Relaxed structures from a DFT study of Zr on Al's site in Y3Al5O12 (Ia-3d)

They can include metastable forms and reference structures, such as a clean host or a free molecule. Learned potentials proposed many of the starting structures, and made any amorphous part.

A periodic cell (Al39O96Y24Zr, charge -1), relaxed in r2SCAN:
160
Lattice="0 0 -12.0104 0 12.0104 0 12.0104 0 0" pbc="T T T"
Al 6 0.004 -12.007
Y 9.025 4.499 -11.991
Al 0.003 6 -12.007
Zr 0.105 0.106 -11.905
Y 2.96 1.495 -11.893
O 0.628 7.767 -11.655
O 5.414 1.787 -11.62
O 6.603 4.22 -11.635
O 11.324 10.108 -11.623
O 7.767 0.355 -11.383
O 4.229 5.638 -11.421
O 10.23 6.394 -11.395
O 1.955 11.43 -11.343
O 9.565 2.619 -10.798
O 2.448 3.438 -10.754
O 8.402 8.631 -10.793
O 3.683 9.301 -10.805
Y 0.117 2.961 -10.516
Al 6.003 3.01 -10.498
Al 12.007 8.937 -10.495
Y 6.012 8.982 -10.502
O 0.39 5.414 -10.223
O 6.379 6.608 -10.22
O 5.616 11.387 -10.223
O 11.43 0.667 -10.055
O 3.438 1.256 -9.562
O 8.634 4.788 -9.613
O 2.643 7.212 -9.614
O 9.342 10.775 -9.57
O 7.211 2.396 -9.368
O 4.81 3.642 -9.359
O 10.788 8.377 -9.351
O 1.212 9.565 -9.392
Y 1.494 0.118 -9.05
Al 3.026 3.027 -8.984
Al 9.008 2.994 -9.011
Al 1.512 6.004 -9.001
Y 4.507 6.01 -9.001
Al 7.509 6.001 -9.003
Y 10.52 5.977 -9.014
Al 2.998 9.009 -9.017
Al 9.001 8.992 -8.996
Al 4.5 11.998 -8.995
Y 7.472 12.001 -9.007
Al 10.42 11.97 -8.856
O 1.256 2.448 -8.573
O 10.787 3.596 -8.644
O 4.788 8.391 -8.624
O 7.208 9.596 -8.632
O 2.651 4.81 -8.368
O 8.636 7.213 -8.396
O 3.365 10.788 -8.415
O 9.301 1.205 -8.327
O 5.638 0.59 -7.782
O 6.378 5.41 -7.784
O 0.375 6.603 -7.791
O 11.629 11.37 -7.746
Y 6.009 3.009 -7.503
Al 11.998 3.015 -7.51
Y 0.019 9.026 -7.511
Al 5.997 9.003 -7.499
O 3.642 2.651 -7.2
O 8.39 3.386 -7.222
O 2.397 8.634 -7.222
O 9.602 9.379 -7.21
O 1.786 0.391 -6.596
O 10.219 5.64 -6.617
O 4.226 6.379 -6.601
O 7.777 11.629 -6.591
O 11.387 1.787 -6.395
O 0.589 4.229 -6.373
O 6.61 7.795 -6.369
O 5.392 10.22 -6.37
Al 0.003 0.004 -6.01
Al 3.009 1.512 -6.007
Y 8.982 1.509 -5.997
Y 3.009 4.507 -6.001
Al 9.002 4.512 -6.014
Al 6.009 6.01 -6.001
Al 12.007 6.013 -6.013
Al 3.006 7.509 -6.01
Y 9.009 7.509 -6.01
Y 2.996 10.52 -6.034
Al 8.996 10.506 -5.994
Al 5.997 12.007 -5.997
O 6.607 1.79 -5.631
O 5.409 4.226 -5.631
O 11.407 7.798 -5.643
O 0.615 10.23 -5.616
O 4.219 0.376 -5.407
O 7.794 5.642 -5.4
O 1.789 6.379 -5.403
O 10.21 11.642 -5.393
O 2.395 2.643 -4.799
O 9.596 3.378 -4.802
O 3.614 8.636 -4.797
O 8.39 9.372 -4.789
Al 6 3.007 -4.502
Y 12.001 3.004 -4.538
Al 0 9.007 -4.507
Y 6 9.009 -4.502
O 0.355 0.628 -4.243
O 11.629 5.419 -4.233
O 5.642 6.611 -4.216
O 6.366 11.408 -4.212
O 8.631 1.217 -3.607
O 3.386 4.788 -3.62
O 9.371 7.221 -3.62
O 2.659 10.789 -3.634
O 4.787 2.398 -3.376
O 7.213 3.614 -3.375
O 1.217 8.403 -3.379
O 10.781 9.592 -3.382
Al 1.515 12.008 -3.073
Y 4.499 0.02 -2.984
Al 7.503 0 -3.003
Al 2.993 2.999 -3.002
Al 8.992 3.014 -3.009
Y 1.508 6.013 -3.028
Al 4.511 5.997 -3.008
Y 7.508 6 -3.002
Al 10.506 6.016 -3.014
Al 3.014 9.001 -3.018
Al 8.999 8.999 -3.011
Y 10.5 12.003 -3.032
O 10.774 2.441 -2.668
O 1.205 3.683 -2.709
O 7.221 8.391 -2.639
O 4.8 9.602 -2.632
O 2.619 1.212 -2.444
O 9.377 4.8 -2.408
O 3.378 7.208 -2.414
O 8.628 10.782 -2.418
O 0.387 11.324 -1.903
O 6.394 0.616 -1.781
O 5.64 5.393 -1.791
O 11.642 6.617 -1.8
Al 11.969 3.154 -1.589
Y 5.977 2.996 -1.491
Al 6.016 8.996 -1.504
Y 12.003 8.978 -1.51
O 8.376 2.659 -1.221
O 3.596 3.366 -1.223
O 9.592 8.628 -1.229
O 2.441 9.343 -1.236
O 10.107 0.388 -0.686
O 0.667 1.955 -0.581
O 1.787 5.616 -0.623
O 7.798 6.367 -0.603
O 4.265 11.63 -0.64
O 11.369 4.265 -0.381
O 5.419 7.777 -0.382
O 6.617 10.211 -0.368
Al 8.936 1.515 -0.003
Al 3.015 4.5 -0.013
Al 6.013 5.998 -0.003
Y 3.003 7.473 -0.009
Al 9.007 7.503 0
Al 3.154 10.421 -0.041
Y 8.978 10.501 -0.008

A periodic cell (Al19O48Y12Zr, charge +1), relaxed in HSE06:
80
Lattice="6.0052 6.0052 -6.0052 6.0052 6.0052 6.0052 6.0052 -6.0052 -6.0052" pbc="T T T"
O 11.641 0.669 -10.098
Al 10.488 -0.002 -8.929
O 13.232 2.409 -8.636
O 9.348 1.215 -8.376
Al 12.006 2.993 -7.508
O 8.406 3.387 -7.212
O 7.786 -0.38 -6.616
O 6.675 -4.091 -6.379
O 11.403 1.78 -6.386
O 12.612 4.206 -6.372
Al 8.999 -1.5 -6.012
Y 8.991 1.498 -6.019
Al 9.089 4.481 -6.009
Y 14.923 4.476 -6.035
O 6.629 1.763 -5.647
O 10.212 -0.364 -5.406
O 13.774 6.365 -5.385
O 7.919 5.632 -5.337
O 8.415 -2.627 -4.787
O 14.41 2.637 -4.796
O 9.644 3.341 -4.794
Y 6.034 -2.91 -4.481
Al 6.008 2.923 -4.482
Y 12.002 2.988 -4.506
O 6.372 -0.599 -4.207
O 12.372 0.623 -4.244
O 11.631 5.397 -4.228
O 8.644 1.21 -3.609
O 15.399 4.801 -3.606
O 9.384 7.226 -3.6
O 7.213 3.606 -3.39
O 13.223 8.404 -3.372
O 4.792 2.368 -3.342
Y 10.486 -0.029 -3.095
Al 3.004 -3.002 -3.004
Y 4.504 0.01 -2.99
Al 7.508 0.006 -2.995
Al 3.004 3.003 -3.004
Al 9.01 3.003 -3.004
Al 10.51 6 -3.014
Y 13.509 5.995 -3.02
Y 7.538 6.033 -2.911
O 13.226 3.638 -2.665
O 4.797 -2.399 -2.638
O 10.807 2.399 -2.62
O 8.635 -1.22 -2.41
O 2.619 1.206 -2.401
O 9.376 4.794 -2.4
O 6.386 0.608 -1.782
O 5.648 5.384 -1.764
O 11.646 6.605 -1.801
Y 6.019 3.021 -1.503
Al 12.01 3.083 -1.526
Y 11.984 8.916 -1.531
O 8.375 2.664 -1.216
O 3.608 3.369 -1.211
O 9.604 8.634 -1.223
O 10.098 0.371 -0.67
O 4.244 -0.36 -0.625
O 7.807 6.372 -0.601
O 11.389 4.243 -0.362
Al 6.006 0 -0.001
Y 3.094 1.526 0.028
Al 8.929 1.524 0
Y 9.026 4.508 0.009
Al 6.007 6.006 -0.001
Al 12.011 6.006 -0.002
Al 9.019 7.508 0.004
O 5.406 1.801 0.361
O 6.615 4.225 0.378
O 11.344 10.096 0.371
O 10.232 6.387 0.607
O 9.612 2.618 1.203
Al 6.012 3.013 1.5
O 8.669 4.79 2.366
O 4.785 3.598 2.626
Al 7.531 6.007 2.921
Al 3.004 3.003 3.001
O 6.38 5.336 4.09
Zr 6.007 6.005 6.002

A periodic cell (Al19O48Y12Zr, net moment 1 μB), relaxed in HSE06:
80
Lattice="6.0052 6.0052 -6.0052 6.0052 6.0052 6.0052 6.0052 -6.0052 -6.0052" pbc="T T T"
O 11.633 0.664 -10.122
Al 10.494 0.002 -8.945
O 13.226 2.391 -8.651
O 9.353 1.216 -8.383
Al 12.012 2.993 -7.519
O 8.427 3.385 -7.215
O 7.79 -0.387 -6.623
O 6.674 -4.11 -6.393
O 11.405 1.78 -6.4
O 12.612 4.205 -6.386
Y 14.995 4.489 -6.098
Al 9.003 -1.506 -6.015
Al 12.006 0.002 -6.008
Y 8.998 1.496 -6.014
Al 9.081 4.484 -6.01
Al 12.019 5.996 -6.01
O 6.646 1.754 -5.65
O 10.214 -0.374 -5.415
O 13.77 6.367 -5.376
O 7.904 5.623 -5.347
O 8.401 -2.639 -4.802
O 14.426 2.642 -4.806
O 9.643 3.344 -4.795
Y 6.023 -2.95 -4.495
Al 6.041 2.882 -4.453
Y 12.012 2.988 -4.518
O 12.377 0.636 -4.257
O 6.371 -0.599 -4.219
O 11.628 5.395 -4.232
O 8.652 1.206 -3.602
O 15.4 4.801 -3.593
O 9.376 7.216 -3.621
O 7.232 3.587 -3.37
O 13.22 8.416 -3.37
O 4.812 2.349 -3.323
Al 2.998 -2.994 -2.998
Y 10.498 -0.085 -3.032
Y 4.524 0.006 -2.988
Al 7.512 0.002 -3.009
Al 9.023 2.994 -3
Y 7.525 6.02 -2.957
Al 10.508 6.003 -3.019
Y 13.511 6.003 -3.024
O 13.23 3.634 -2.669
O 4.801 -2.398 -2.645
O 10.811 2.418 -2.627
O 8.605 -1.242 -2.432
O 2.645 1.223 -2.426
O 9.376 4.797 -2.404
O 6.401 0.603 -1.784
O 5.651 5.383 -1.773
O 11.641 6.601 -1.807
Y 6.016 3.023 -1.491
Al 12.017 3.072 -1.527
Y 11.929 8.986 -1.523
O 8.359 2.688 -1.205
O 3.611 3.366 -1.215
O 9.589 8.6 -1.249
O 10.075 0.486 -0.668
O 4.244 -0.36 -0.63
O 7.803 6.366 -0.607
O 11.392 4.239 -0.366
Y 3.06 1.514 0.008
Al 8.892 1.558 0.025
Y 9.033 4.52 0
Al 12.017 6.009 -0.016
Al 9.013 7.507 -0.004
O 5.41 1.793 0.354
O 6.613 4.228 0.384
O 11.355 10.07 0.479
O 10.237 6.396 0.597
O 9.596 2.641 1.217
Al 6.012 3.003 1.495
O 8.698 4.806 2.343
O 4.767 3.58 2.588
Al 7.567 6.037 2.875
Al 2.995 2.99 2.983
Al 9.021 9.019 2.987
O 6.494 5.345 4.058
Zr 5.95 5.945 5.938

A periodic cell (Al19O48Y12Zr, charge -1), relaxed in HSE06:
80
Lattice="6.0052 6.0052 -6.0052 6.0052 6.0052 6.0052 6.0052 -6.0052 -6.0052" pbc="T T T"
O 11.442 0.667 -10.045
Al 10.435 -0.047 -8.853
O 13.273 2.442 -8.575
O 9.307 1.19 -8.333
Al 12.015 3.01 -7.508
O 8.442 3.353 -7.236
O 6.673 -4.041 -6.574
O 7.784 -0.396 -6.601
O 11.415 1.778 -6.402
O 12.611 4.218 -6.361
Al 9.162 4.429 -6.052
Al 9.016 -1.503 -6.001
Al 6.006 -0.003 -5.987
Y 8.988 1.478 -6.002
Y 15.001 4.506 -6
O 6.635 1.774 -5.645
O 10.223 -0.355 -5.403
O 13.784 6.366 -5.375
O 7.969 5.435 -5.336
O 14.414 2.647 -4.794
O 9.682 3.302 -4.815
O 8.448 -2.571 -4.742
Y 6.134 -3.049 -4.502
Al 6.005 2.943 -4.482
Y 12.013 2.982 -4.527
O 6.389 -0.58 -4.201
O 12.37 0.629 -4.231
O 11.614 5.41 -4.226
O 8.652 1.21 -3.602
O 15.364 4.774 -3.567
O 9.44 7.267 -3.563
O 7.212 3.568 -3.376
O 13.221 8.408 -3.358
O 4.793 2.376 -3.339
Al 3.023 -3.013 -3.016
Y 4.517 -0.002 -2.985
Al 7.521 0.004 -2.989
Y 10.511 0.004 -3.014
Al 2.992 2.989 -2.982
Al 8.994 3.022 -3.013
Al 10.507 6.009 -2.994
Y 13.489 6.007 -3.023
Y 7.508 6.133 -3.049
Al 9.031 9.031 -2.978
O 10.78 2.437 -2.653
O 13.2 3.677 -2.704
O 4.803 -2.415 -2.639
O 8.658 -1.199 -2.374
O 2.628 1.207 -2.437
O 9.37 4.803 -2.414
O 6.403 0.614 -1.775
O 11.654 6.606 -1.786
O 5.642 5.36 -1.742
Al 11.963 3.157 -1.576
Y 6.004 3.019 -1.488
Y 12.016 8.996 -1.499
O 8.381 2.666 -1.212
O 3.59 3.365 -1.202
O 9.636 8.657 -1.198
O 10.129 0.398 -0.662
O 4.262 -0.363 -0.645
O 7.81 6.389 -0.58
O 11.365 4.263 -0.363
Al 6.002 0.018 0.002
Al 8.948 1.523 0
Y 9.025 4.517 -0.002
Al 6.024 6.006 -0.003
Al 9.021 7.521 0.005
Zr 0.12 0.12 0.121
Y 2.956 1.502 0.129
O 5.425 1.804 0.385
O 6.619 4.229 0.398
O 11.348 10.128 0.398
O 10.235 6.402 0.616
O 9.574 2.629 1.207
Al 6.01 3.016 1.517
O 8.671 4.793 2.377
O 4.807 3.63 2.653
Al 7.528 6.005 2.943
O 6.404 5.343 4.123

A periodic cell (Al19O48Y12Zr, net moment 1 μB), relaxed in HSE06:
80
Lattice="6.0052 6.0052 -6.0052 6.0052 6.0052 6.0052 6.0052 -6.0052 -6.0052" pbc="T T T"
O 11.632 0.766 -10.033
Al 10.496 0.022 -8.927
O 13.244 2.424 -8.628
O 9.332 1.216 -8.362
Al 12.011 2.995 -7.513
O 8.423 3.391 -7.205
O 7.787 -0.388 -6.611
O 6.707 -4.074 -6.37
O 11.405 1.78 -6.396
O 12.609 4.205 -6.367
Al 9.006 -1.507 -6.008
Al 6.007 -0.001 -6.007
Y 8.995 1.495 -6.007
Al 9.095 4.491 -5.996
Y 14.942 4.492 -6.045
O 6.635 1.762 -5.651
O 10.215 -0.365 -5.407
O 13.763 6.37 -5.367
O 8 5.643 -5.259
O 8.418 -2.629 -4.786
O 14.413 2.64 -4.795
O 9.657 3.333 -4.794
Y 6.035 -2.936 -4.478
Al 5.999 2.929 -4.497
Y 12.002 2.977 -4.505
O 6.37 -0.591 -4.208
O 12.377 0.637 -4.248
O 11.62 5.398 -4.228
O 8.643 1.218 -3.613
O 15.406 4.81 -3.597
O 9.39 7.236 -3.585
O 7.207 3.591 -3.395
O 13.224 8.404 -3.372
O 4.793 2.368 -3.346
Al 3.004 -3.003 -3.005
Y 4.514 0.014 -2.987
Al 7.518 0.006 -3.001
Y 10.5 -0.024 -3.032
Al 3.005 3.004 -3.006
Al 9.008 3.002 -3.005
Y 7.513 6.033 -2.979
Al 10.501 5.999 -3.009
Y 13.511 5.993 -3.022
O 13.226 3.638 -2.667
O 4.794 -2.397 -2.637
O 10.81 2.416 -2.614
O 8.628 -1.232 -2.424
O 2.615 1.196 -2.415
O 9.373 4.789 -2.398
O 6.4 0.607 -1.782
O 5.642 5.367 -1.761
O 11.649 6.594 -1.802
Y 6.012 3.024 -1.502
Al 12.02 3.076 -1.515
Y 11.985 8.94 -1.529
O 8.359 2.674 -1.216
O 3.605 3.367 -1.217
O 9.6 8.636 -1.223
O 10.02 0.367 -0.752
O 4.255 -0.362 -0.641
O 7.805 6.37 -0.602
O 11.385 4.243 -0.36
Al 6.007 0.001 -0.002
Zr 12.011 0.002 -0.002
Y 3.08 1.523 0.034
Al 8.923 1.516 -0.014
Y 9.024 4.507 -0.003
Al 6.006 6.005 -0.003
Al 9.014 7.511 -0.002
O 5.409 1.8 0.36
O 6.614 4.226 0.388
O 11.313 10.081 0.359
O 10.232 6.392 0.6
O 9.597 2.615 1.195
Al 6.006 3.011 1.504
O 8.689 4.79 2.353
O 4.774 3.581 2.621
Al 7.525 5.983 2.918
Al 3.003 3.003 3
O 6.386 5.24 4.021

A periodic cell (Al19O48Y12Zr, charge +1), relaxed in DD-RSH-CAM:
80
Lattice="6.0052 6.0052 -6.0052 6.0052 6.0052 6.0052 6.0052 -6.0052 -6.0052" pbc="T T T"
O 11.645 0.647 -10.096
Al 10.49 -0.002 -8.929
O 13.231 2.422 -8.637
O 9.348 1.211 -8.389
Al 12.006 2.993 -7.51
O 8.425 3.386 -7.211
O 7.789 -0.378 -6.601
O 6.653 -4.089 -6.374
O 11.418 1.783 -6.386
O 12.6 4.201 -6.37
Al 8.999 -1.503 -6.013
Al 6.007 0 -6.007
Y 8.991 1.501 -6.021
Al 9.09 4.484 -6.009
Y 14.914 4.476 -6.044
O 6.615 1.76 -5.648
O 10.208 -0.363 -5.419
O 7.923 5.639 -5.36
O 13.772 6.364 -5.398
O 8.429 -2.63 -4.788
O 14.424 2.64 -4.8
O 9.63 3.342 -4.797
Y 6.043 -2.902 -4.477
Al 6.009 2.922 -4.485
Y 11.998 2.985 -4.506
O 6.37 -0.588 -4.203
O 12.37 0.609 -4.247
O 11.633 5.412 -4.225
O 8.646 1.208 -3.596
O 15.398 4.801 -3.588
O 9.382 7.225 -3.585
O 7.21 3.587 -3.387
O 13.219 8.417 -3.367
O 4.796 2.382 -3.343
Y 10.482 -0.036 -3.104
Al 3.004 -3.002 -3.004
Y 4.506 0.014 -2.986
Al 7.509 0.006 -2.994
Al 3.004 3.003 -3.004
Al 9.009 3.003 -3.004
Al 10.51 6 -3.014
Y 13.512 5.991 -3.022
Y 7.537 6.041 -2.904
O 13.222 3.624 -2.665
O 4.799 -2.412 -2.642
O 10.808 2.419 -2.621
O 8.637 -1.219 -2.423
O 2.621 1.204 -2.421
O 9.372 4.798 -2.413
O 6.386 0.594 -1.784
O 5.648 5.397 -1.762
O 11.649 6.593 -1.806
Y 6.021 3.021 -1.502
Al 12.01 3.084 -1.523
Y 11.976 8.908 -1.531
O 8.388 2.664 -1.212
O 3.595 3.365 -1.209
O 9.59 8.635 -1.221
O 4.247 -0.359 -0.61
O 10.096 0.367 -0.648
O 7.811 6.369 -0.59
O 11.403 4.245 -0.36
Zr 0.002 0.001 -0.002
Al 6.007 0 -0.002
Y 3.104 1.53 0.035
Al 8.928 1.522 0
Y 9.027 4.505 0.012
Al 6.007 6.006 -0.002
Al 9.019 7.508 0.004
O 5.418 1.804 0.361
O 6.6 4.223 0.377
O 11.365 10.095 0.365
O 10.229 6.384 0.592
O 9.594 2.62 1.202
Al 6.013 3.013 1.5
O 8.67 4.795 2.38
O 4.787 3.584 2.628
Al 7.528 6.008 2.92
Al 3.004 3.003 3.001
O 6.373 5.359 4.088

A periodic cell (Al19O48Y12Zr, net moment 1 μB), relaxed in DD-RSH-CAM:
80
Lattice="6.0052 6.0052 -6.0052 6.0052 6.0052 6.0052 6.0052 -6.0052 -6.0052" pbc="T T T"
O 11.634 0.646 -10.121
Al 10.495 0.004 -8.943
O 13.223 2.404 -8.653
O 9.351 1.215 -8.395
Al 12.011 2.993 -7.519
O 8.448 3.383 -7.214
O 7.792 -0.384 -6.608
O 6.656 -4.108 -6.392
O 11.42 1.782 -6.397
O 12.598 4.201 -6.384
Y 14.992 4.488 -6.107
Al 9.003 -1.507 -6.016
Al 12.006 0.002 -6.007
Y 8.996 1.497 -6.015
Al 9.084 4.485 -6.008
Al 12.019 5.996 -6.01
O 6.632 1.753 -5.65
O 10.211 -0.371 -5.429
O 7.906 5.624 -5.365
O 13.768 6.367 -5.389
O 8.414 -2.641 -4.805
O 14.442 2.645 -4.81
O 9.632 3.342 -4.797
Y 6.026 -2.946 -4.495
Al 6.041 2.881 -4.453
Y 12.011 2.985 -4.516
O 12.377 0.622 -4.258
O 6.368 -0.587 -4.216
O 11.631 5.41 -4.229
O 8.655 1.202 -3.586
O 15.399 4.803 -3.573
O 9.374 7.213 -3.608
O 7.231 3.567 -3.366
O 13.216 8.432 -3.366
O 4.816 2.359 -3.322
Al 2.997 -2.992 -2.998
Y 10.496 -0.094 -3.035
Y 4.524 0.008 -2.986
Al 7.511 0.002 -3.009
Al 9.023 2.993 -2.999
Y 7.526 6.022 -2.953
Al 10.508 6.001 -3.019
Y 13.512 6.002 -3.027
O 13.229 3.622 -2.671
O 4.804 -2.411 -2.649
O 10.813 2.439 -2.629
O 8.604 -1.241 -2.447
O 2.649 1.222 -2.445
O 9.373 4.8 -2.417
O 6.398 0.587 -1.786
O 5.652 5.396 -1.772
O 11.644 6.588 -1.81
Y 6.018 3.025 -1.491
Al 12.018 3.074 -1.527
Y 11.92 8.983 -1.524
O 8.369 2.689 -1.201
O 3.598 3.362 -1.212
O 9.574 8.6 -1.248
O 4.244 -0.358 -0.616
O 10.076 0.486 -0.644
O 7.806 6.363 -0.595
O 11.406 4.239 -0.364
Y 3.064 1.514 0.01
Al 8.891 1.558 0.025
Y 9.035 4.52 0.002
Al 12.017 6.01 -0.016
Al 9.013 7.506 -0.005
O 5.422 1.796 0.351
O 6.597 4.226 0.382
O 11.379 10.071 0.479
O 10.235 6.393 0.581
O 9.577 2.646 1.215
Al 6.011 3.003 1.495
O 8.699 4.811 2.353
O 4.768 3.564 2.588
Al 7.568 6.036 2.875
Al 2.993 2.989 2.982
Al 9.023 9.018 2.986
O 6.494 5.369 4.059
Zr 5.95 5.945 5.939

A periodic cell (Al19O48Y12Zr, charge -1), relaxed in DD-RSH-CAM:
80
Lattice="6.0052 6.0052 -6.0052 6.0052 6.0052 6.0052 6.0052 -6.0052 -6.0052" pbc="T T T"
O 11.444 0.644 -10.046
Al 10.435 -0.046 -8.853
O 13.272 2.456 -8.577
O 9.305 1.185 -8.342
Al 12.016 3.009 -7.508
O 8.462 3.348 -7.234
O 6.65 -4.041 -6.572
O 7.787 -0.394 -6.584
O 11.431 1.781 -6.398
O 12.598 4.215 -6.358
Al 9.161 4.429 -6.05
Al 9.015 -1.503 -5.999
Al 6.006 -0.004 -5.987
Y 8.987 1.478 -6.005
Y 14.999 4.505 -6.001
O 6.622 1.774 -5.647
O 10.22 -0.353 -5.417
O 7.968 5.437 -5.359
O 13.784 6.363 -5.388
O 14.427 2.651 -4.797
O 9.673 3.3 -4.82
O 8.462 -2.572 -4.744
Y 6.143 -3.049 -4.501
Al 6.004 2.938 -4.482
Y 12.011 2.981 -4.527
O 6.387 -0.562 -4.197
O 12.367 0.616 -4.231
O 11.617 5.426 -4.224
O 8.656 1.208 -3.589
O 15.359 4.776 -3.548
O 9.438 7.266 -3.548
O 7.211 3.546 -3.375
O 13.218 8.421 -3.354
O 4.795 2.388 -3.336
Al 3.023 -3.015 -3.015
Y 4.516 -0.002 -2.981
Al 7.522 0.006 -2.988
Y 10.51 0.003 -3.016
Al 2.991 2.99 -2.982
Al 8.996 3.023 -3.014
Al 10.508 6.011 -2.995
Y 13.489 6.005 -3.023
Y 7.51 6.141 -3.05
O 10.781 2.456 -2.657
O 13.195 3.668 -2.705
O 4.807 -2.431 -2.641
O 2.629 1.206 -2.459
O 8.66 -1.195 -2.388
O 9.369 4.807 -2.43
O 6.401 0.6 -1.777
O 11.657 6.593 -1.79
O 5.64 5.373 -1.74
Al 11.965 3.156 -1.576
Y 6.004 3.023 -1.488
Y 12.015 8.994 -1.5
O 8.393 2.669 -1.21
O 3.574 3.364 -1.198
O 9.622 8.66 -1.195
O 4.264 -0.366 -0.632
O 10.124 0.398 -0.647
O 7.814 6.387 -0.561
O 11.378 4.264 -0.365
Al 6.001 0.018 0.002
Al 8.944 1.523 -0.001
Y 9.029 4.517 -0.001
Al 6.023 6.006 -0.003
Al 9.022 7.522 0.007
Zr 0.12 0.12 0.12
Y 2.956 1.504 0.138
O 5.443 1.807 0.382
O 6.605 4.227 0.396
O 11.364 10.123 0.398
O 10.233 6.401 0.601
O 9.552 2.63 1.206
Al 6.012 3.016 1.517
O 8.674 4.794 2.389
O 4.81 3.617 2.656
Al 7.528 6.004 2.938
Al 3.027 3.026 3.028
O 6.404 5.358 4.118

A periodic cell (Al19O48Y12Zr, net moment 1 μB), relaxed in DD-RSH-CAM:
80
Lattice="6.0052 6.0052 -6.0052 6.0052 6.0052 6.0052 6.0052 -6.0052 -6.0052" pbc="T T T"
O 11.638 0.753 -10.023
Al 10.497 0.025 -8.922
O 13.242 2.44 -8.629
O 9.33 1.215 -8.371
Al 12.012 2.996 -7.512
O 8.442 3.391 -7.201
O 7.79 -0.385 -6.596
O 6.693 -4.068 -6.368
O 11.421 1.782 -6.393
O 12.597 4.202 -6.363
Al 9.005 -1.507 -6.008
Al 6.007 -0.001 -6.007
Y 8.994 1.497 -6.007
Al 9.1 4.492 -5.992
Y 14.935 4.489 -6.049
O 6.622 1.761 -5.654
O 10.211 -0.362 -5.421
O 13.762 6.367 -5.38
O 8.011 5.648 -5.269
O 8.433 -2.632 -4.788
O 14.427 2.642 -4.797
O 9.649 3.331 -4.794
Y 6.038 -2.936 -4.475
Al 5.997 2.925 -4.498
Y 12.003 2.976 -4.504
O 6.366 -0.58 -4.206
O 12.374 0.624 -4.249
O 11.623 5.413 -4.225
O 8.645 1.215 -3.598
O 15.404 4.815 -3.577
O 9.389 7.233 -3.568
O 7.203 3.574 -3.394
O 13.221 8.419 -3.369
O 4.794 2.378 -3.344
Al 3.004 -3.003 -3.005
Y 4.514 0.014 -2.986
Al 7.515 0.005 -3.002
Y 10.495 -0.028 -3.038
Al 3.005 3.004 -3.006
Al 9.008 3.002 -3.005
Y 7.517 6.037 -2.974
Al 10.503 6 -3.008
Y 13.511 5.994 -3.023
O 13.225 3.628 -2.669
O 4.797 -2.412 -2.639
O 10.814 2.433 -2.616
O 8.629 -1.229 -2.441
O 2.617 1.191 -2.435
O 9.371 4.792 -2.413
O 6.397 0.591 -1.785
O 5.646 5.379 -1.76
O 11.654 6.584 -1.804
Y 6.011 3.025 -1.503
Al 12.023 3.081 -1.515
Y 11.982 8.94 -1.532
O 8.367 2.676 -1.216
O 3.591 3.365 -1.215
O 9.585 8.638 -1.221
O 10.01 0.363 -0.742
O 4.256 -0.359 -0.629
O 7.809 6.366 -0.588
O 11.398 4.243 -0.357
Al 6.007 0.001 -0.002
Zr 12.011 0.002 -0.002
Y 3.087 1.527 0.038
Al 8.918 1.516 -0.018
Y 9.025 4.504 -0.003
Al 6.006 6.005 -0.003
Al 9.014 7.511 -0.002
O 5.422 1.803 0.357
O 6.598 4.224 0.385
O 11.327 10.075 0.357
O 10.228 6.388 0.584
O 9.578 2.615 1.191
Al 6.006 3.01 1.503
O 8.691 4.791 2.362
O 4.777 3.566 2.623
Al 7.524 5.98 2.912
Al 3.004 3.003 3
O 6.38 5.253 4.01
